Relaxed structures: Rb2TeN2

One point defect at a time was put into Rb2TeN2: N vacancy; Rb vacancy; Te vacancy. The perfect cell has 30 atoms. Its lattice was held, and the atoms relaxed.

Rb2TeN2 (C2/c), relaxed in r2SCAN:
{"group": "C2/c", "cell": {"a": 10.566, "b": 6.086, "c": 10.57, "beta": 109.36}, "sites": [["N", "8f", 0.2314, 0.1762, 0.5183], ["Rb", "8f", 0.1257, 0.2472, 0.1242], ["Te", "4e", 0, 0.2522, 0.75]]}

Rb2TeN2 (C2/c), relaxed in PBEsol:
{"group": "C2/c", "cell": {"a": 10.409, "b": 6.002, "c": 10.413, "beta": 109.4}, "sites": [["N", "8f", 0.2311, 0.1745, 0.5188], ["Rb", "8f", 0.1257, 0.2471, 0.1242], ["Te", "4e", 0, 0.2515, 0.75]]}

A neutral Rb vacancy in Rb2TeN2 (C2/c), 30-atom cell, spin-polarized, relaxed in r2SCAN:
29
Lattice="-5.283 -9.1296 0.0022 -5.283 9.1296 0.0022 3.5001 0 -9.9739" pbc="T T T"
N 0.579 -2.057 -9.814
N -4.692 1.123 -9.756
N 0.639 4.177 -9.783
Rb -0.893 -4.645 -8.74
Rb -6.17 -1.493 -8.72
Rb -0.893 1.639 -8.722
Te -2.634 -1.496 -7.671
Te -2.676 -7.626 -7.457
Te -2.669 4.611 -7.451
Rb -4.332 -4.451 -6.147
Rb 0.726 -1.534 -6.137
Rb -4.374 1.454 -6.12
N -5.843 -1.937 -5.162
N -5.928 4.127 -5.172
N -0.705 1.027 -5.144
N -1.163 -4.1 -4.814
N -6.349 -1.032 -4.794
N -1.243 1.919 -4.79
Rb -7.925 1.492 -3.75
Rb -2.642 4.551 -3.751
Te -4.5 -4.766 -2.467
Te -4.502 1.683 -2.424
Te -4.23 7.592 -2.43
Rb -5.942 -1.567 -1.393
Rb -0.996 1.342 -1.326
Rb -6.303 4.712 -1.317
N -7.594 -4.089 -0.209
N -2.41 -1.146 -0.183
N -7.686 2.029 -0.15

A neutral Rb vacancy in Rb2TeN2 (C2/c), 30-atom cell, spin-polarized, relaxed in PBEsol:
29
Lattice="-5.2043 -9.0024 0.0039 -5.2043 9.0024 0.0039 3.4513 0 -9.8245" pbc="T T T"
N 0.563 -2.031 -9.638
N -4.615 1.093 -9.612
N 0.622 4.109 -9.638
Rb -0.882 -4.578 -8.611
Rb -6.057 -1.473 -8.599
Rb -0.878 1.615 -8.596
Te -2.585 -1.478 -7.561
Te -2.628 -7.526 -7.341
Te -2.624 4.542 -7.337
Rb -4.253 -4.373 -6.043
Rb 0.707 -1.514 -6.038
Rb -4.297 1.419 -6.02
N -5.755 -1.914 -5.092
N -0.683 1.012 -5.077
N -5.816 4.038 -5.093
N -1.142 -4.056 -4.743
N -6.27 -1.008 -4.714
N -1.22 1.91 -4.709
Rb -7.814 1.469 -3.683
Rb -2.604 4.491 -3.685
Te -4.441 -4.7 -2.424
Te -4.444 1.673 -2.388
Te -4.166 7.49 -2.397
Rb -5.862 -1.542 -1.367
Rb -0.986 1.315 -1.316
Rb -6.216 4.656 -1.304
N -7.48 -4.019 -0.212
N -2.368 -1.117 -0.166
N -7.567 2.013 -0.158

A neutral Te vacancy in Rb2TeN2 (C2/c), 30-atom cell, spin-polarized, relaxed in r2SCAN:
29
Lattice="-5.283 -9.1296 0.0022 -5.283 9.1296 0.0022 3.5001 0 -9.9739" pbc="T T T"
Rb -0.891 -4.415 -8.715
Rb -6.166 -1.408 -8.707
Rb -0.852 1.635 -8.544
Te -2.658 -7.507 -7.478
Te -2.658 -1.407 -7.478
Te -2.658 4.658 -7.478
Rb -4.464 1.635 -6.412
Rb -4.425 -4.415 -6.242
Rb 0.85 -1.408 -6.25
N -1.085 1.054 -4.857
N -5.623 -1.607 -4.788
N -1.87 1.676 -4.37
N -5.774 -0.613 -4.296
N -6.16 4.507 -4.347
N -5.463 3.645 -4.121
Rb -2.48 -1.875 -3.88
Rb -8.037 1.561 -3.836
Rb -2.567 4.803 -3.83
Te -4.408 -4.641 -2.491
Te -4.408 7.717 -2.491
Rb -6.249 4.803 -1.153
Rb -6.336 -1.875 -1.103
Rb -0.779 1.561 -1.147
N -3.353 3.645 -0.861
N -3.042 -0.613 -0.687
N -6.946 1.676 -0.613
N -2.656 4.507 -0.636
N -3.193 -1.607 -0.195
N -7.731 1.054 -0.126
